Computed properties of Al4P3As (I-42m)

Al4P3As was modelled from In4P3As (I-42m; itself made from InP by substitution) by replacing In by Al.

VASP relaxed the cell in r2SCAN, with PBE PAW potentials (Al, P, As), a 450 eV cutoff, Gaussian smearing of 0.02 eV. That geometry also served for the hybrid PBE0 (VASP). A copy was also relaxed with PBEsol (VASP).

Computing times, on virtual CPUs of a shared Intel Xeon server
Method | k-points | One run
r2SCAN (VASP) | 6×6×6 | 2.4 min on 1 CPU
PBEsol (VASP) | 6×6×6 | 51 s on 1 CPU
mBJ (VASP) | 6×6×6 | 2.1 min on 1 CPU
PBE0 (VASP) | 3×3×3 | 3.5 min on 1 CPU
One run is the wall time to compute the 8-atom cell from scratch, at fixed geometry with those k-points, plus any analysis of its bands, orbitals and charges, which differs between methods.

The PBE0 k-mesh misses a band edge, which was reached by a step of 0.52 eV along the r2SCAN bands. The formation energy's elemental references include orthorhombic P. The hardness isn't simulated, but is estimated as 0.151 times the shear modulus, by Teter's empirical rule. In tests on known covalent crystals, that was typically within 20% of the measured hardness, and at times 50% off. It leaves out the hardening of real samples by alloying, dopants and other defects.

The crystal is tetragonal (I-42m). Its primitive cell in fractional coordinates:
a, b, c = 6.762, 6.762, 6.762 Å; α, β, γ = 131.8°, 131.8°, 70.54°
P 0 0 0
P 0.75 0.25 0.5
P 0.25 0.75 0.5
As 0.5 0.5 0
Al 0.1173 0.6286 0
Al 0.8827 0.8827 0.5113
Al 0.6286 0.1173 0
Al 0.3714 0.3714 0.4887

Property | r2SCAN | PBE0 | PBEsol
Band gap (eV) | 1.75 | 2.81 | 1.27
Formation energy (eV/atom) | −0.716 | n/a | −0.537
Volume per atom (Å³) | 21.05 | n/a | 21.05
Mean static permittivity | n/a | n/a | 10.8
Bulk modulus (GPa) | 87 | n/a | 83
Vickers hardness estimate (GPa) | 7.6 | n/a | 6.7

In r2SCAN the gap is indirect; the valence edge is mainly P p and As p.

At 0 K, PBEsol finds no imaginary vibration at the zone centre.